Relaxed structures: HfSn3S5Se3

In HfSn3S5Se3, one Se atom in 6 (site 2 of 3) was replaced by Br, Te or I. All runs used one cell of 24 atoms, in which the atoms and the lattice relaxed.

HfSn3S5Se3 (Cm), relaxed in r2SCAN:
{"group": "Cm", "cell": {"a": 12.852, "b": 7.622, "c": 7.43, "beta": 124.39}, "sites": [["Hf", "2a", 0.1147, 0.5, 0.3579], ["S", "2a", 0.3769, 0, 0.1393], ["S", "4b", 0.1203, 0.265, 0.6137], ["S", "4b", 0.1309, 0.2647, 0.1297], ["Se", "2a", 0.372, 0, 0.6293], ["Se", "2a", 0.3748, 0.5, 0.6332], ["Se", "2a", 0.38, 0.5, 0.1232], ["Sn", "2a", 0.1266, 0.5, 0.8717], ["Sn", "4b", 0.3764, 0.2512, 0.3794]]}

HfSn3S5Se3 (Cm), relaxed in PBEsol:
{"group": "Cm", "cell": {"a": 12.678, "b": 7.578, "c": 7.338, "beta": 124.1}, "sites": [["Hf", "2a", 0.1119, 0.5, 0.3522], ["S", "2a", 0.3745, 0, 0.1354], ["S", "4b", 0.1226, 0.2629, 0.6127], ["S", "4b", 0.1293, 0.2624, 0.1279], ["Se", "2a", 0.3711, 0, 0.6333], ["Se", "2a", 0.3737, 0.5, 0.6394], ["Se", "2a", 0.3832, 0.5, 0.1233], ["Sn", "2a", 0.1278, 0.5, 0.8709], ["Sn", "4b", 0.377, 0.2521, 0.3822]]}

HfSn3S5Se3 (Cm), relaxed in HSE06:
{"group": "Cm", "cell": {"a": 12.857, "b": 7.612, "c": 7.424, "beta": 124.44}, "sites": [["Hf", "2a", 0.115, 0.5, 0.3585], ["S", "2a", 0.3768, 0, 0.1407], ["S", "4b", 0.1194, 0.2656, 0.6137], ["S", "4b", 0.1318, 0.2653, 0.1295], ["Se", "2a", 0.3731, 0, 0.6287], ["Se", "2a", 0.3748, 0.5, 0.6319], ["Se", "2a", 0.3789, 0.5, 0.1237], ["Sn", "2a", 0.1265, 0.5, 0.8717], ["Sn", "4b", 0.3763, 0.2512, 0.3792]]}

Br substituting for Se (site 2 of 3) in HfSn3S5Se3 (Cm), 1 in 6, relaxed in r2SCAN:
24
Lattice="-6.5431 -3.8278 -0.0098 -6.5431 3.8278 -0.0098 2.1624 3.8278 -12.0919" pbc="T T T"
Se -6.534 3.828 -11.556
Se 0.005 3.828 -11.358
S -3.224 2.057 -11.252
S -3.224 5.599 -11.252
Sn -1.029 1.837 -9.914
Sn -7.573 1.991 -9.923
Sn -4.458 3.828 -9.852
S -8.635 3.828 -8.409
S -5.539 2.049 -8.321
S -5.539 5.607 -8.321
Br -2.166 3.828 -8.131
Hf -6.67 3.828 -6.774
Se -4.372 0 -5.365
Se -4.351 3.828 -5.351
S -1.065 1.8 -5.258
S -7.608 2.028 -5.268
Sn -5.45 -1.923 -3.788
Sn -5.45 1.923 -3.788
Sn -2.201 0 -3.738
S -6.484 0 -2.312
S -3.356 1.802 -2.23
S -9.899 2.026 -2.24
Se -6.549 3.828 -2.171
Hf -4.47 0 -0.838

Br substituting for Se (site 2 of 3) in HfSn3S5Se3 (Cm), 1 in 6, relaxed in PBEsol:
24
Lattice="-6.4851 -3.7997 -0.0093 -6.4851 3.7997 -0.0093 2.1438 3.7997 -11.9312" pbc="T T T"
Se -6.453 3.8 -11.444
Se 0.036 3.8 -11.264
S -3.202 2.026 -11.112
S -3.202 5.573 -11.112
Sn -0.997 1.832 -9.795
Sn -7.482 1.968 -9.804
Sn -4.41 3.8 -9.699
S -8.582 3.8 -8.307
S -5.483 2.019 -8.172
S -5.483 5.581 -8.172
Br -2.129 3.8 -7.998
Hf -6.66 3.8 -6.679
Se -4.322 0 -5.328
Se -4.299 3.8 -5.326
S -1.075 1.809 -5.192
S -7.561 1.991 -5.201
Sn -5.39 -1.917 -3.744
Sn -2.183 0 -3.667
Sn -5.39 1.917 -3.744
S -6.461 0 -2.284
S -3.32 1.81 -2.165
S -9.805 1.989 -2.174
Se -6.483 3.8 -2.099
Hf -4.466 0 -0.829

Te substituting for Se (site 2 of 3) in HfSn3S5Se3 (Cm), 1 in 6, relaxed in r2SCAN:
24
Lattice="-6.579 -3.8466 -0.004 -6.579 3.8466 -0.004 2.1848 3.8466 -12.074" pbc="T T T"
Se -6.578 3.847 -11.409
Se 0.017 3.847 -11.394
S -3.246 2.052 -11.299
S -3.246 5.642 -11.299
Sn -7.646 1.931 -9.851
Sn -1.067 1.916 -9.847
Sn -4.411 3.847 -9.795
S -8.684 3.847 -8.39
S -5.562 2.057 -8.307
S -5.562 5.636 -8.307
Te -2.16 3.847 -8.028
Hf -6.691 3.847 -6.851
Se -4.394 0 -5.342
Se -4.387 3.847 -5.314
S -1.047 1.782 -5.24
S -7.626 2.065 -5.244
Sn -5.471 -1.925 -3.778
Sn -5.471 1.925 -3.778
Sn -2.211 0 -3.735
S -6.499 0 -2.336
S -3.373 1.794 -2.263
S -9.952 2.053 -2.267
Se -6.571 3.847 -2.199
Hf -4.498 0 -0.777

Te substituting for Se (site 2 of 3) in HfSn3S5Se3 (Cm), 1 in 6, relaxed in PBEsol:
24
Lattice="-6.5216 -3.8235 -0.0246 -6.5216 3.8235 -0.0246 2.1277 3.8235 -11.877" pbc="T T T"
Se -6.532 3.824 -11.285
Se 0 3.824 -11.277
S -3.268 2.021 -11.136
S -3.268 5.626 -11.136
Sn -7.602 1.915 -9.729
Sn -1.08 1.909 -9.704
Sn -4.398 3.824 -9.63
S -8.669 3.824 -8.277
S -5.539 2.019 -8.159
S -5.539 5.629 -8.159
Te -2.162 3.824 -7.842
Hf -6.688 3.824 -6.778
Se -4.347 0 -5.316
Se -4.34 3.824 -5.315
S -1.061 1.788 -5.17
S -7.583 2.035 -5.194
Sn -5.42 -1.912 -3.747
Sn -2.198 0 -3.665
Sn -5.42 1.912 -3.747
S -6.478 0 -2.315
S -3.347 1.803 -2.208
S -9.869 2.021 -2.232
Se -6.508 3.824 -2.142
Hf -4.497 0 -0.78

Te substituting for Se (site 2 of 3) in HfSn3S5Se3 (Cm), 1 in 6, relaxed in HSE06:
24
Lattice="-6.5726 -3.84 -0.0077 -6.5726 3.84 -0.0077 2.1758 3.84 -12.0728" pbc="T T T"
Se -6.575 3.84 -11.394
Se 0.005 3.84 -11.384
S -3.244 2.052 -11.287
S -3.244 5.628 -11.287
Sn -7.643 1.926 -9.853
Sn -1.071 1.914 -9.845
Sn -4.411 3.84 -9.795
S -8.675 3.84 -8.405
S -5.564 2.058 -8.321
S -5.564 5.622 -8.321
Te -2.167 3.84 -8.044
Hf -6.689 3.84 -6.853
Se -4.391 0 -5.328
Se -4.392 3.84 -5.311
S -1.046 1.777 -5.231
S -7.618 2.063 -5.238
Sn -5.469 -1.923 -3.783
Sn -5.469 1.923 -3.783
Sn -2.211 0 -3.739
S -6.488 0 -2.351
S -3.375 1.786 -2.278
S -9.948 2.054 -2.285
Se -6.572 3.84 -2.221
Hf -4.492 0 -0.779

I substituting for Se (site 2 of 3) in HfSn3S5Se3 (Cm), 1 in 6, relaxed in r2SCAN:
24
Lattice="-6.5813 -3.8497 -0.0027 -6.5813 3.8497 -0.0027 2.1879 3.8497 -12.1258" pbc="T T T"
Se -6.56 3.85 -11.591
Se 0.015 3.85 -11.412
S -3.228 2.073 -11.304
S -3.228 5.626 -11.304
Sn -1.02 1.847 -9.961
Sn -7.601 2.003 -9.963
Sn -4.474 3.85 -9.895
S -5.564 2.075 -8.357
S -8.659 3.85 -8.447
S -5.564 5.624 -8.357
I -2.144 3.85 -7.988
Hf -6.698 3.85 -6.815
Se -4.402 0 -5.358
S -1.056 1.784 -5.261
S -7.637 2.066 -5.264
Se -4.402 3.85 -5.33
Sn -5.485 -1.931 -3.778
Sn -5.485 1.931 -3.778
Sn -2.215 0 -3.74
S -6.513 0 -2.314
S -3.38 1.801 -2.24
S -9.962 2.049 -2.243
Se -6.59 3.85 -2.168
Hf -4.493 0 -0.829

I substituting for Se (site 2 of 3) in HfSn3S5Se3 (Cm), 1 in 6, relaxed in PBEsol:
24
Lattice="-6.523 -3.8202 -0.0032 -6.523 3.8202 -0.0032 2.1675 3.8202 -11.9647" pbc="T T T"
Se -6.48 3.82 -11.478
Se 0.044 3.82 -11.317
S -3.208 2.041 -11.163
S -3.208 5.599 -11.163
Sn -0.99 1.842 -9.841
Sn -7.513 1.978 -9.845
Sn -4.427 3.82 -9.742
S -8.607 3.82 -8.344
S -5.509 2.042 -8.211
S -5.509 5.599 -8.211
I -2.107 3.82 -7.851
Hf -6.683 3.82 -6.725
Se -4.355 0 -5.319
Se -4.348 3.82 -5.306
S -1.067 1.791 -5.198
S -7.59 2.029 -5.202
Sn -5.428 -1.923 -3.733
Sn -2.199 0 -3.672
Sn -5.428 1.923 -3.733
S -6.489 0 -2.285
S -3.345 1.809 -2.177
S -9.868 2.011 -2.18
Se -6.527 3.82 -2.096
Hf -4.488 0 -0.821
